CsRbSbF5 (Amm2)

This crystal was built from Rb2SbF5 (Cmcm) by replacing 50% of the Rb by Cs in an ordered pattern.

How was it computed?
The geometry is from r2SCAN (our DFT code, 500 eV cutoff) under symmetry constraints. Single-point runs followed with G0W0@r2SCAN (VASP). Values from PBEsol (our DFT code) follow a separate relaxation.

Computing times, on virtual CPUs of a shared AMD EPYC server
Method | k-points | One run
r2SCAN (our DFT code) | 4×4×4 | 86 s on 1 CPU
PBEsol (our DFT code) | 4×4×4 | 50 s on 1 CPU
r2SCAN+SOC (our DFT code) | 4×4×4 | 5.4 min on 8 CPUs
TPSSh (VASP) | 3×3×2 | not given
HSE06 (VASP) | 3×3×2 | not given
G0W0@r2SCAN (VASP) | 2×2×2 | not given
G0W0+BSE (VASP) | 3×3×3 | not given
One run is the wall time to compute the 16-atom cell from scratch, at fixed geometry with those k-points, plus any analysis of its bands, orbitals and charges, which differs between methods. The time of a method with +BSE in its name includes its semilocal bands and screening, but not the run whose gap it borrows.

The G0W0@r2SCAN k-mesh misses a band edge, which was reached by a step of 0.14 eV along the r2SCAN bands. Spin-orbit coupling is left out of the properties listed below, though the crystal holds Sb.

Where are the atoms?
data_CsRbSbF5
_symmetry_space_group_name_H-M 'Amm2'
_symmetry_Int_Tables_number 38
_cell_length_a 6.967
_cell_length_b 6.557
_cell_length_c 14.158
_cell_angle_alpha 90
_cell_angle_beta 90
_cell_angle_gamma 90
loop_
_atom_site_label
_atom_site_fract_x
_atom_site_fract_y
_atom_site_fract_z
F1 0.5 0 0.2697
F2 0 0 0.7282
F3 0.2933 0.2208 0.3813
F4 0.2028 0.2696 0.1162
Rb1 0.5 0 0.0695
Cs1 0 0 0.9463
Cs2 0.5 0 0.7406
Rb2 0 0 0.2569
Sb1 0.5 0 0.4092
Sb2 0 0 0.5899

What does the calculation predict?
Property | r2SCAN | G0W0@r2SCAN | PBEsol
Band gap (eV) | 5.33 | 7.78 | 4.70
Formation energy (eV/atom) | −2.829 | n/a | −2.632
Volume per atom (Å³) | 20.21 | n/a | 20.35
Mean static permittivity | 7.2 | n/a | n/a

In r2SCAN the gap is indirect; the valence edge is mainly F p and Sb s. Local-orbital LDA in the program CP2K disagrees on the volume per atom, giving 18.62 Å³. Excitons were added by the Bethe-Salpeter equation (G0W0+BSE, in VASP), on PBEsol bands moved rigidly to the gap of G0W0@r2SCAN. In tests, such excitons' binding energies lay up to 35% above those of published calculations. The ions are held still. In a polar crystal their screening weakens the real binding, at times severalfold if it is well under 1 eV. The equation's k-mesh and limited bands can put its refractive index 5% off, or 10% near the absorption edge. Too narrow a borrowed gap puts the excitons too low by as much, and an index too high. In G0W0+BSE, the lowest direct exciton's binding energy is 1.62 eV, the lowest bright exciton's energy is 6.22 eV and the mean refractive index at 589 nm is 1.59. The binding energy counts from the smallest direct gap, and that exciton is bright.

What is known of its stability?
At 0 K, r2SCAN finds no imaginary vibration at the zone centre, though PBEsol finds almost no stiffness against one strain. Its r2SCAN energy of mixing from Rb2SbF5 and Cs2SbF5 in the Cmcm structure is +6 meV/atom.